Relaxed structures: TiMoN2

In TiMoN2, one N atom in 18 was replaced by C or O. All runs used one cell of 36 atoms, in which the atoms and the lattice relaxed.

C substituting for N in TiMoN2 (P-3m1), 1 in 18, relaxed in PBEsol (Quantum ESPRESSO):
{"group": "R3m", "cell": {"a": 8.512, "c": 16.573}, "sites": [["C", "3a", 0, 0, 0.8044], ["Mo", "9b", 0.1108, 0.2216, 0.8883], ["Mo", "9b", 0.1108, 0.2216, 0.2224], ["Mo", "9b", 0.111, 0.222, 0.5554], ["N", "3a", 0, 0, 0.1363], ["N", "3a", 0, 0, 0.4699], ["N", "9b", 0.2203, 0.1102, 0.309], ["N", "9b", 0.2211, 0.1105, 0.9742], ["N", "9b", 0.2219, 0.4439, 0.3081], ["N", "18c", 0.0002, 0.3344, 0.8031], ["Ti", "9b", 0.1098, 0.5549, 0.3885], ["Ti", "9b", 0.1109, 0.2218, 0.389], ["Ti", "9b", 0.1111, 0.2222, 0.0555]]}

O substituting for N in TiMoN2 (P-3m1), 1 in 18, relaxed in PBEsol (Quantum ESPRESSO):
{"group": "R3m", "cell": {"a": 8.483, "c": 16.615}, "sites": [["Mo", "9b", 0.1063, 0.5531, 0.5572], ["Mo", "9b", 0.1106, 0.5553, 0.889], ["Mo", "9b", 0.1111, 0.2221, 0.5555], ["N", "3a", 0, 0, 0.1366], ["N", "3a", 0, 0, 0.4694], ["N", "9b", 0.2216, 0.4432, 0.9743], ["N", "9b", 0.2221, 0.4442, 0.6416], ["N", "9b", 0.2222, 0.1111, 0.6416], ["N", "18c", 0.0002, 0.3321, 0.8029], ["O", "3a", 0, 0, 0.7996], ["Ti", "9b", 0.1079, 0.5539, 0.388], ["Ti", "9b", 0.1102, 0.5551, 0.0557], ["Ti", "9b", 0.1108, 0.2216, 0.0561]]}
